Relaxed structures: Al15SnSe12S4

A second Sn atom was put on Al sites at different distances from the first, in Sn-doped Al4Se3S. All runs used one cell of 32 atoms, in which the atoms and the lattice relaxed.

Al15SnSe12S4 (P3m1), relaxed in r2SCAN+D3(BJ):
{"group": "P3m1", "cell": {"a": 7.406, "c": 16.285}, "sites": [["Al", "1a", 0, 0, 0.102], ["Al", "1b", "1/3", "2/3", 0.4177], ["Al", "1b", "1/3", "2/3", 0.5757], ["Al", "3d", 0.0015, 0.5008, 0.9254], ["Al", "3d", 0.0037, 0.5019, 0.0827], ["Al", "3d", 0.333, 0.1665, 0.5758], ["Al", "3d", 0.3333, 0.1667, 0.4179], ["S", "1b", "1/3", "2/3", 0.1438], ["S", "3d", 0.3387, 0.1693, 0.1461], ["Se", "1b", "1/3", "2/3", 0.8533], ["Se", "1c", "2/3", "1/3", 0.3467], ["Se", "1c", "2/3", "1/3", 0.6471], ["Se", "3d", 0.1666, 0.3333, 0.3465], ["Se", "3d", 0.1667, 0.3335, 0.6471], ["Se", "3d", 0.3428, 0.1714, 0.8505], ["Sn", "1a", 0, 0, 0.9376]]}

Al15SnSe12S4 (P3m1), relaxed in rVV10:
{"group": "P3m1", "cell": {"a": 7.551, "c": 16.205}, "sites": [["Al", "1a", 0, 0, 0.1059], ["Al", "1b", "1/3", "2/3", 0.4169], ["Al", "1b", "1/3", "2/3", 0.5765], ["Al", "3d", 0, 0.5, 0.9247], ["Al", "3d", 0.0024, 0.5012, 0.0839], ["Al", "3d", 0.3326, 0.1663, 0.5763], ["Al", "3d", 0.333, 0.1665, 0.417], ["S", "1b", "1/3", "2/3", 0.1445], ["S", "3d", 0.3395, 0.1697, 0.1479], ["Se", "1b", "1/3", "2/3", 0.8523], ["Se", "1c", "2/3", "1/3", 0.3447], ["Se", "1c", "2/3", "1/3", 0.6488], ["Se", "3d", 0.1667, 0.3334, 0.6492], ["Se", "3d", 0.1667, 0.3335, 0.3443], ["Se", "3d", 0.3459, 0.173, 0.848], ["Sn", "1a", 0, 0, 0.9364]]}

Al7SnSe6S2 (P3m1), close pair, relaxed in r2SCAN+D3(BJ):
{"group": "P3m1", "cell": {"a": 7.514, "c": 16.472}, "sites": [["Al", "1b", "1/3", "2/3", 0.4185], ["Al", "1b", "1/3", "2/3", 0.5753], ["Al", "3d", 0.3305, 0.1653, 0.5751], ["Al", "3d", 0.3309, 0.1655, 0.4193], ["Al", "3d", 0.5061, 0.0122, 0.9251], ["Al", "3d", 0.5072, 0.0144, 0.086], ["S", "1b", "1/3", "2/3", 0.133], ["S", "3d", 0.3743, 0.1871, 0.1573], ["Se", "1b", "1/3", "2/3", 0.8642], ["Se", "1c", "2/3", "1/3", 0.3532], ["Se", "1c", "2/3", "1/3", 0.6415], ["Se", "3d", 0.1668, 0.3336, 0.3494], ["Se", "3d", 0.167, 0.3341, 0.645], ["Se", "3d", 0.3598, 0.1799, 0.8418], ["Sn", "1a", 0, 0, 0.1012], ["Sn", "1a", 0, 0, 0.916]]}

Al7SnSe6S2 (P3m1), close pair, relaxed in rVV10:
{"group": "P3m1", "cell": {"a": 7.656, "c": 16.354}, "sites": [["Al", "1b", "1/3", "2/3", 0.4175], ["Al", "1b", "1/3", "2/3", 0.5762], ["Al", "3d", 0.3302, 0.1651, 0.5761], ["Al", "3d", 0.3308, 0.1654, 0.4184], ["Al", "3d", 0.5047, 0.0093, 0.9245], ["Al", "3d", 0.5063, 0.0127, 0.0867], ["S", "1b", "1/3", "2/3", 0.136], ["S", "3d", 0.3769, 0.1884, 0.1582], ["Se", "1b", "1/3", "2/3", 0.86], ["Se", "1c", "2/3", "1/3", 0.3513], ["Se", "1c", "2/3", "1/3", 0.6438], ["Se", "3d", 0.1668, 0.3335, 0.3468], ["Se", "3d", 0.1671, 0.3341, 0.6477], ["Se", "3d", 0.3607, 0.1804, 0.8401], ["Sn", "1a", 0, 0, 0.1038], ["Sn", "1a", 0, 0, 0.9157]]}

Al7SnSe6S2 (Cm), middle pair, relaxed in r2SCAN+D3(BJ):
{"group": "Cm", "cell": {"a": 12.875, "b": 7.366, "c": 16.384, "beta": 90.04}, "sites": [["Al", "2a", 0.3334, 0.5, 0.0996], ["Al", "2a", 0.3334, 0, 0.0993], ["Al", "2a", 0.4988, 0.5, 0.4176], ["Al", "2a", 0.4988, 0, 0.4176], ["Al", "2a", 0.4994, 0, 0.5746], ["Al", "2a", 0.4994, 0.5, 0.5746], ["Al", "4b", 0.0811, 0.25, 0.0797], ["Al", "4b", 0.0865, 0.25, 0.9236], ["Al", "4b", 0.2489, 0.25, 0.4178], ["Al", "4b", 0.2497, 0.25, 0.5747], ["S", "2a", 0.002, 0.5, 0.1441], ["S", "2a", 0.002, 0, 0.1441], ["S", "4b", 0.2455, 0.2499, 0.15], ["Se", "2a", 0.0066, 0.5, 0.8495], ["Se", "2a", 0.0067, 0, 0.8495], ["Se", "2a", 0.165, 0, 0.3469], ["Se", "2a", 0.165, 0.5, 0.3469], ["Se", "2a", 0.1657, 0.5, 0.6456], ["Se", "2a", 0.1657, 0, 0.6456], ["Se", "4b", 0.2466, 0.2502, 0.8454], ["Se", "4b", 0.415, 0.25, 0.3465], ["Se", "4b", 0.4159, 0.25, 0.6457], ["Sn", "2a", 0.3398, 0, 0.9386], ["Sn", "2a", 0.34, 0.5, 0.9388]]}

Al7SnSe6S2 (Cm), middle pair, relaxed in rVV10:
{"group": "Cm", "cell": {"a": 13.154, "b": 7.509, "c": 16.311, "beta": 90.01}, "sites": [["Al", "2a", 0.334, 0, 0.1031], ["Al", "2a", 0.334, 0.5, 0.1028], ["Al", "2a", 0.4991, 0.5, 0.5753], ["Al", "2a", 0.4991, 0, 0.5753], ["Al", "2a", 0.4991, 0.5, 0.4169], ["Al", "2a", 0.4991, 0, 0.4169], ["Al", "4b", 0.082, 0.25, 0.0809], ["Al", "4b", 0.0865, 0.25, 0.9227], ["Al", "4b", 0.2494, 0.25, 0.4169], ["Al", "4b", 0.2496, 0.25, 0.5752], ["S", "2a", 0.0027, 0, 0.1455], ["S", "2a", 0.0028, 0.5, 0.1456], ["S", "4b", 0.2457, 0.2501, 0.1519], ["Se", "2a", 0.0076, 0, 0.8476], ["Se", "2a", 0.0076, 0.5, 0.8477], ["Se", "2a", 0.1652, 0.5, 0.3449], ["Se", "2a", 0.1652, 0, 0.3449], ["Se", "2a", 0.1654, 0, 0.6472], ["Se", "2a", 0.1654, 0.5, 0.6472], ["Se", "4b", 0.2441, 0.2498, 0.8422], ["Se", "4b", 0.4154, 0.25, 0.3444], ["Se", "4b", 0.4155, 0.25, 0.6477], ["Sn", "2a", 0.3385, 0.5, 0.9374], ["Sn", "2a", 0.3387, 0, 0.9376]]}

Al7SnSe6S2 (Cm), far pair, relaxed in r2SCAN+D3(BJ):
{"group": "Cm", "cell": {"a": 12.905, "b": 7.367, "c": 16.396, "beta": 90.04}, "sites": [["Al", "2a", 0.3317, 0, 0.892], ["Al", "2a", 0.3322, 0.5, 0.0983], ["Al", "2a", 0.4983, 0.5, 0.4244], ["Al", "2a", 0.4983, 0, 0.4241], ["Al", "2a", 0.4983, 0.5, 0.5813], ["Al", "2a", 0.4985, 0, 0.581], ["Al", "4b", 0.0847, 0.2508, 0.0719], ["Al", "4b", 0.0864, 0.2493, 0.9152], ["Al", "4b", 0.2486, 0.2504, 0.5811], ["Al", "4b", 0.2486, 0.2501, 0.4243], ["S", "2a", 0.003, 0.5, 0.8541], ["S", "2a", 0.0084, 0, 0.853], ["S", "4b", 0.2458, 0.2513, 0.8473], ["Se", "2a", 0.0044, 0.5, 0.1459], ["Se", "2a", 0.0053, 0, 0.1478], ["Se", "2a", 0.1643, 0, 0.354], ["Se", "2a", 0.1644, 0.5, 0.3533], ["Se", "2a", 0.1645, 0.5, 0.6517], ["Se", "2a", 0.1647, 0, 0.6515], ["Se", "4b", 0.2449, 0.2436, 0.1534], ["Se", "4b", 0.4145, 0.2501, 0.3532], ["Se", "4b", 0.4147, 0.2498, 0.652], ["Sn", "2a", 0.3412, 0, 0.054], ["Sn", "2a", 0.3462, 0.5, 0.9372]]}

Al7SnSe6S2 (Cm), far pair, relaxed in rVV10:
{"group": "Cm", "cell": {"a": 13.163, "b": 7.538, "c": 16.335, "beta": 90.14}, "sites": [["Al", "2a", 0.3321, 0.5, 0.1126], ["Al", "2a", 0.3354, 0, 0.8975], ["Al", "2a", 0.4975, 0, 0.4182], ["Al", "2a", 0.498, 0, 0.5764], ["Al", "2a", 0.498, 0.5, 0.4181], ["Al", "2a", 0.4983, 0.5, 0.5764], ["Al", "4b", 0.0866, 0.2484, 0.9273], ["Al", "4b", 0.0868, 0.2537, 0.0862], ["Al", "4b", 0.2482, 0.2493, 0.4182], ["Al", "4b", 0.2488, 0.2497, 0.5762], ["S", "2a", 0.0043, 0, 0.1467], ["S", "2a", 0.0081, 0.5, 0.1468], ["S", "4b", 0.2437, 0.2566, 0.1565], ["Se", "2a", 0.0057, 0, 0.8531], ["Se", "2a", 0.0089, 0.5, 0.8491], ["Se", "2a", 0.1638, 0.5, 0.3474], ["Se", "2a", 0.164, 0, 0.3465], ["Se", "2a", 0.1649, 0, 0.6483], ["Se", "2a", 0.1649, 0.5, 0.6473], ["Se", "4b", 0.2448, 0.2528, 0.8432], ["Se", "4b", 0.4142, 0.2501, 0.3461], ["Se", "4b", 0.4151, 0.2501, 0.6487], ["Sn", "2a", 0.3393, 0.5, 0.945], ["Sn", "2a", 0.34, 0, 0.0656]]}
